Relaxed structures: HfGeO4

In HfGeO4, every Hf atom was replaced by Si, Ti, Zr or W. Each began in the structure of HfGeO4, and the atoms and the lattice relaxed within its symmetry.

TiGeO4 (P-4m2), unstable to distortion according to a learned potential, relaxed in r2SCAN (VASP):
{"group": "P-4m2", "cell": {"a": 3.294, "c": 5.456}, "sites": [["Ge", "1c", 0.5, 0.5, 0.5], ["O", "2g", 0, 0.5, 0.1547], ["O", "2g", 0, 0.5, 0.6503], ["Ti", "1a", 0, 0, 0]]}

WGeO4 (P4/mmm), unstable to distortion according to a learned potential, relaxed in r2SCAN (VASP):
{"group": "P4/mmm", "cell": {"a": 3.428, "c": 4.914}, "sites": [["Ge", "1d", 0.5, 0.5, 0.5], ["O", "4i", 0, 0.5, 0.2451], ["W", "1a", 0, 0, 0]]}

WGeO4 (P4/mmm), unstable to distortion according to a learned potential, relaxed in PBEsol (VASP):
{"group": "P4/mmm", "cell": {"a": 3.427, "c": 4.918}, "sites": [["Ge", "1d", 0.5, 0.5, 0.5], ["O", "4i", 0, 0.5, 0.2424], ["W", "1a", 0, 0, 0]]}

TiGeO4 (P-4m2), held on the lattice of HfGeO4, relaxed in r2SCAN (VASP):
{"group": "P-4m2", "cell": {"a": 3.414, "c": 5.391}, "sites": [["Ge", "1c", 0.5, 0.5, 0.5], ["O", "2g", 0, 0.5, 0.1491], ["O", "2g", 0, 0.5, 0.648], ["Ti", "1a", 0, 0, 0]]}

TiGeO4 (P-4m2), held on the lattice of HfGeO4, relaxed in PBEsol (VASP):
{"group": "P-4m2", "cell": {"a": 3.419, "c": 5.328}, "sites": [["Ge", "1c", 0.5, 0.5, 0.5], ["O", "2g", 0, 0.5, 0.1521], ["O", "2g", 0, 0.5, 0.6544], ["Ti", "1a", 0, 0, 0]]}
